Relaxed structures: AgCd2GaS4

In AgCd2GaS4, one Cd atom in 8 was replaced by Al or Cu. All runs used one cell of 32 atoms, in which the atoms and the lattice relaxed.

AgCd2GaS4 (Pmn21), relaxed in SOGGA (VASP):
{"group": "Pmn2_1", "cell": {"a": 8.037, "b": 6.864, "c": 6.554}, "sites": [["Ag", "2a", 0, 0.842, 0.9992], ["Cd", "4b", 0.247, 0.6751, 0.4945], ["Ga", "2a", 0, 0.1762, 0.4994], ["S", "2a", 0, 0.175, 0.1523], ["S", "2a", 0, 0.8649, 0.6192], ["S", "4b", 0.2368, 0.3244, 0.6105]]}

AgCd2GaS4 (Pmn21), relaxed in r2SCAN+D4 (our DFT code):
{"group": "Pmn2_1", "cell": {"a": 8.139, "b": 6.896, "c": 6.607}, "sites": [["Ag", "2a", 0, 0.8398, 0.9993], ["Cd", "4b", 0.2471, 0.6763, 0.4948], ["Ga", "2a", 0, 0.1773, 0.499], ["S", "2a", 0, 0.1794, 0.1546], ["S", "2a", 0, 0.8662, 0.6146], ["S", "4b", 0.2329, 0.3253, 0.6116]]}

Al substituting for Cd in AgCd2GaS4 (Pmn21), 1 in 8, relaxed in r2SCAN (our DFT code):
32
Lattice="0.0142 6.9068 6.6489 -0.0101 -6.8931 6.6345 8.1576 0.0074 -6.6392" pbc="T T T"
Ga 8.117 1.268 -3.275
S 8.138 1.211 -0.999
S 6.006 -2.227 -0.758
S 4.074 0.978 -0.778
Ga 4.108 -1.179 -0.069
Cd 6.101 -4.66 0.023
Ag 8.152 -1.12 0.117
Cd 6.099 2.259 0.071
S 4.063 -1.195 2.222
S 3.926 5.532 2.382
S 0.006 -0.87 2.513
S 6.21 -4.644 2.576
S 6.306 2.181 2.609
S 1.885 2.456 2.67
Ag 4.058 -5.843 3.304
Cd 2.013 -2.208 3.326
Cd 6.195 4.645 3.346
Al 2.046 4.654 3.342
Cd 6.09 -2.222 3.38
Ag 4.058 1.118 3.352
S 0.034 -5.654 5.631
S 2.218 4.683 5.643
S 2.141 -2.221 5.868
S 5.948 -2.203 5.945
S 4.07 0.941 5.917
Cd 2.03 2.273 6.627
Ag 0.048 5.769 6.615
Cd 2.068 -4.614 6.712
Ga 4.013 -1.216 6.658
S 1.938 2.272 9.171
S 0.179 -1.053 9.326
Ga 0.094 1.219 9.999

Al substituting for Cd in AgCd2GaS4 (Pmn21), 1 in 8, relaxed in PBEsol (our DFT code):
32
Lattice="0.0106 6.8656 6.5903 -0.0101 -6.8553 6.5795 8.0498 0.007 -6.5846" pbc="T T T"
Ga 8.005 1.24 -3.253
S 8.028 1.17 -0.974
S 4.02 0.982 -0.79
S 5.962 -2.211 -0.733
Ga 4.055 -1.167 -0.052
Cd 6.015 -4.625 0.029
Cd 6.021 2.256 0.064
S 4.016 -1.15 2.24
S 3.891 5.526 2.367
S 0.002 -0.894 2.465
S 6.084 -4.64 2.558
S 6.182 2.185 2.581
S 1.882 2.422 2.64
Ag 3.987 -5.842 3.288
Cd 1.991 -2.209 3.293
Cd 6.007 -2.238 3.344
Ag 3.993 1.131 3.313
Al 2.012 4.626 3.314
Cd 6.109 4.614 3.335
S 0.027 -5.641 5.601
S 2.155 4.655 5.622
S 2.092 -2.213 5.814
S 4.016 0.949 5.825
S 5.911 -2.192 5.883
Ga 3.971 -1.203 6.588
Cd 2.002 2.26 6.567
Ag 0.051 5.753 6.554
Cd 2.038 -4.582 6.654
Ag 0.015 -1.115 6.703
S 1.94 2.251 9.09
S 0.148 -1.05 9.216
Ga 0.078 1.214 9.908

Al substituting for Cd in AgCd2GaS4 (Pmn21), 1 in 8, relaxed in SOGGA (VASP):
32
Lattice="0.0097 6.8445 6.5719 -0.01 -6.8322 6.559 8.0214 0.0055 -6.5656" pbc="T T T"
Ga 7.972 1.235 -3.244
S 7.996 1.155 -0.974
S 4.006 0.976 -0.799
S 5.947 -2.199 -0.726
Ga 4.045 -1.161 -0.055
Cd 5.992 -4.611 0.03
Cd 5.998 2.249 0.067
S 4.001 -1.136 2.228
S 0.004 -0.883 2.445
S 3.879 5.505 2.354
S 6.053 -4.63 2.556
S 6.156 2.173 2.581
S 1.872 2.413 2.641
Ag 3.966 -5.839 3.272
Cd 1.982 -2.199 3.283
Cd 5.983 -2.229 3.336
Ag 3.972 1.129 3.301
Al 2.004 4.616 3.305
Cd 6.094 4.602 3.328
S 0.027 -5.625 5.581
S 2.149 4.645 5.608
S 2.083 -2.204 5.8
S 4.001 0.942 5.8
S 5.894 -2.179 5.87
Cd 1.992 2.252 6.547
Ag 0.059 5.735 6.527
Cd 2.033 -4.57 6.642
Ga 3.957 -1.198 6.566
Ag 0.021 -1.11 6.693
S 1.935 2.243 9.065
S 0.146 -1.04 9.188
Ga 0.077 1.214 9.879

Al substituting for Cd in AgCd2GaS4 (Pmn21), 1 in 8, relaxed in r2SCAN+D4 (our DFT code):
32
Lattice="0.0143 6.8748 6.626 -0.0107 -6.8594 6.6098 8.1204 0.0069 -6.6157" pbc="T T T"
Ga 8.077 1.262 -3.263
S 8.099 1.2 -0.994
S 5.984 -2.216 -0.756
S 4.056 0.977 -0.783
Ga 4.091 -1.172 -0.07
Cd 6.071 -4.638 0.025
Ag 8.115 -1.118 0.123
Cd 6.071 2.248 0.074
S 4.044 -1.182 2.214
S 3.912 5.506 2.373
S 0.006 -0.866 2.496
S 6.175 -4.619 2.567
S 6.272 2.17 2.602
S 1.876 2.442 2.661
Ag 4.038 -5.819 3.287
Cd 2.004 -2.195 3.316
Ag 4.033 1.121 3.339
Al 2.037 4.633 3.331
Cd 6.17 4.625 3.335
Cd 6.06 -2.206 3.37
S 0.032 -5.631 5.613
S 2.209 4.661 5.624
S 2.128 -2.211 5.847
S 5.926 -2.19 5.924
S 4.05 0.941 5.89
Ga 3.995 -1.207 6.634
Cd 2.018 2.265 6.606
Ag 0.057 5.732 6.589
Cd 2.058 -4.594 6.692
S 1.932 2.263 9.139
S 0.175 -1.047 9.291
Ga 0.093 1.215 9.965

Al substituting for Cd in AgCd2GaS4 (Pmn21), 1 in 8, relaxed in HSE06 (our DFT code):
32
Lattice="0.0119 6.9406 6.6607 -0.0045 -6.9253 6.6448 8.18 0.0019 -6.6482" pbc="T T T"
Ga 8.15 1.269 -3.278
S 8.162 1.23 -0.996
S 6.01 -2.246 -0.756
S 4.083 0.978 -0.761
Ga 4.116 -1.188 -0.064
Cd 6.124 -4.682 0.025
Ag 8.177 -1.121 0.102
Cd 6.115 2.272 0.068
S 4.077 -1.219 2.232
S 3.932 5.554 2.386
S 0.004 -0.877 2.535
S 6.247 -4.671 2.58
S 6.336 2.193 2.607
S 1.891 2.471 2.672
Ag 4.075 -5.871 3.319
Cd 2.015 -2.226 3.325
Al 2.049 4.673 3.346
Cd 6.114 -2.25 3.377
Ag 4.091 1.107 3.362
Cd 6.207 4.655 3.357
S 0.039 -5.666 5.639
S 2.226 4.701 5.653
S 2.156 -2.237 5.874
S 5.952 -2.22 5.946
S 4.084 0.943 5.943
Cd 2.041 2.283 6.635
Ag 0.024 5.825 6.631
Cd 2.077 -4.631 6.718
Ga 4.023 -1.224 6.669
S 1.941 2.285 9.182
S 0.185 -1.062 9.348
Ga 0.096 1.223 10.011

Cu substituting for Cd in AgCd2GaS4 (Pmn21), 1 in 8, spin-polarized, relaxed in r2SCAN (our DFT code):
32
Lattice="0.0351 6.8377 6.6107 -0.0364 -6.8268 6.5994 8.1268 0.0364 -6.6058" pbc="T T T"
Ga 8.114 1.287 -3.29
S 8.127 1.24 -1.012
S 4.053 0.986 -0.761
S 5.987 -2.159 -0.746
Cd 6.048 -4.584 0.018
Ga 4.049 -1.177 -0.047
Cd 6.083 2.246 0.062
S 4.052 -1.165 2.246
S 3.953 5.489 2.334
S -0.001 -0.893 2.513
S 6.145 -4.591 2.565
S 6.256 2.187 2.598
S 1.838 2.425 2.629
Ag 4.004 -5.837 3.286
Cd 2.01 -2.206 3.317
Cd 6.12 -2.161 3.344
Ag 3.955 1.169 3.288
Cu 2.054 4.617 3.333
Cd 6.133 4.659 3.318
S 0.001 -5.606 5.595
S 2.252 4.655 5.658
S 2.16 -2.181 5.834
S 5.953 -2.16 5.894
S 4.058 0.959 5.854
Cd 2.034 2.306 6.586
Ag 0.126 5.683 6.576
Cd 2.016 -4.558 6.702
Ga 4.035 -1.179 6.658
Ag 0.017 -1.09 6.741
S 1.908 2.223 9.127
S 0.151 -1.052 9.252
Ga 0.062 1.15 9.929

Cu substituting for Cd in AgCd2GaS4 (Pmn21), 1 in 8, spin-polarized, relaxed in PBEsol (our DFT code) (doubtful):
32
Lattice="0.0122 6.8008 6.5452 -0.0173 -6.8044 6.5489 7.9945 0.0191 -6.5502" pbc="T T T"
S 7.991 1.175 -0.987
S 3.978 0.967 -0.789
S 5.91 -2.172 -0.74
Cd 5.96 -4.572 0.024
Ga 3.966 -1.189 -0.046
Cd 5.977 2.226 0.047
S 3.996 -1.159 2.247
S 3.848 5.484 2.331
S 6.048 -4.593 2.548
S 0 -0.906 2.468
S 6.112 2.178 2.562
S 1.869 2.41 2.62
Ag 3.969 -5.823 3.256
Cd 1.98 -2.212 3.298
Cd 6.044 -2.177 3.306
Ag 3.911 1.126 3.258
Ga 0.016 1.239 3.282
Cu 2.003 4.589 3.31
Cd 5.999 4.618 3.281
S 0.01 -5.612 5.566
S 2.138 4.612 5.597
S 2.083 -2.198 5.796
S 5.882 -2.179 5.836
S 3.983 0.938 5.77
Cd 2 2.29 6.532
Ag 0.09 5.678 6.522
Ga 3.963 -1.19 6.604
Cd 1.999 -4.558 6.668
Ag 0.006 -1.089 6.682
S 0.163 -1.046 9.143
S 1.91 2.201 9.05
Ga 0.045 1.136 9.828

Cu substituting for Cd in AgCd2GaS4 (Pmn21), 1 in 8, spin-polarized, relaxed in SOGGA (VASP) (doubtful):
32
Lattice="0.0118 6.7791 6.5255 -0.0176 -6.7822 6.5287 7.967 0.0188 -6.5307" pbc="T T T"
S 7.962 1.162 -0.987
S 3.963 0.961 -0.796
S 5.895 -2.16 -0.733
Cd 5.936 -4.559 0.026
Ga 3.953 -1.185 -0.049
Cd 5.955 2.216 0.051
S 3.983 -1.147 2.235
S 3.832 5.464 2.32
S 0.001 -0.896 2.449
S 6.021 -4.582 2.546
S 6.088 2.168 2.561
S 1.862 2.405 2.62
Ag 3.954 -5.815 3.242
Ag 3.892 1.124 3.243
Cd 1.972 -2.201 3.287
Cd 6.024 -2.166 3.297
Ga 0.014 1.236 3.272
Cu 1.996 4.579 3.304
Cd 5.982 4.608 3.272
S 0.01 -5.598 5.548
S 2.13 4.6 5.581
S 3.967 0.93 5.742
S 2.071 -2.189 5.781
S 5.865 -2.168 5.823
Cd 1.992 2.281 6.513
Ag 0.092 5.659 6.495
Ga 3.947 -1.186 6.582
Cd 1.994 -4.546 6.654
Ag 0.007 -1.084 6.667
S 1.907 2.191 9.026
S 0.165 -1.039 9.113
Ga 0.045 1.133 9.798

Cu substituting for Cd in AgCd2GaS4 (Pmn21), 1 in 8, spin-polarized, relaxed in r2SCAN+D4 (our DFT code):
32
Lattice="0.0361 6.8063 6.5866 -0.0372 -6.7939 6.5737 8.0902 0.0366 -6.5808" pbc="T T T"
Ga 8.076 1.283 -3.277
S 8.091 1.232 -1.006
S 4.035 0.986 -0.764
S 5.966 -2.147 -0.744
Cd 6.019 -4.562 0.019
Ga 4.033 -1.169 -0.048
Cd 6.056 2.235 0.066
S 4.034 -1.154 2.238
S 3.936 5.463 2.326
S -0.001 -0.889 2.497
S 6.11 -4.567 2.556
S 6.224 2.178 2.591
S 1.831 2.415 2.621
Ag 3.984 -5.81 3.272
Cd 2.002 -2.195 3.305
Cd 6.091 -2.146 3.332
Ag 3.937 1.17 3.275
Cu 2.048 4.595 3.322
Cd 6.109 4.64 3.307
S 0.001 -5.582 5.576
S 2.243 4.635 5.634
S 2.146 -2.17 5.811
S 4.04 0.958 5.827
S 5.931 -2.148 5.871
Ga 4.016 -1.171 6.633
Cd 2.024 2.297 6.563
Ag 0.128 5.65 6.552
Cd 2.005 -4.537 6.68
Ag 0.017 -1.087 6.719
S 1.903 2.214 9.092
S 0.151 -1.048 9.216
Ga 0.062 1.144 9.892

Cu substituting for Cd in AgCd2GaS4 (Pmn21), 1 in 8, spin-polarized, relaxed in HSE06 (our DFT code):
32
Lattice="0.0508 6.8531 6.6232 -0.047 -6.8459 6.6157 8.1807 0.0535 -6.6171" pbc="T T T"
Ga 8.153 1.304 -3.29
S 8.19 1.284 -1.01
S 6.016 -2.16 -0.743
S 4.091 0.997 -0.735
Cd 6.079 -4.587 0.014
Ga 4.081 -1.174 -0.036
Cd 6.13 2.266 0.061
S 4.079 -1.169 2.262
S 4.021 5.508 2.337
S 0.002 -0.902 2.545
S 6.182 -4.594 2.566
S 6.322 2.2 2.598
S 1.823 2.434 2.607
Ag 4.018 -5.833 3.314
Cd 2.03 -2.211 3.322
Ag 3.993 1.184 3.302
Cu 2.06 4.622 3.323
Cd 6.198 4.671 3.332
Cd 6.141 -2.174 3.357
S -0.006 -5.608 5.606
S 2.287 4.671 5.699
S 2.194 -2.177 5.844
S 5.99 -2.16 5.905
S 4.094 0.971 5.882
Cd 2.061 2.307 6.602
Ag 0.122 5.715 6.602
Cd 2.023 -4.557 6.68
Ga 4.073 -1.176 6.672
Ag 0.02 -1.093 6.719
S 1.919 2.228 9.147
S 0.132 -1.073 9.269
Ga 0.075 1.153 9.95
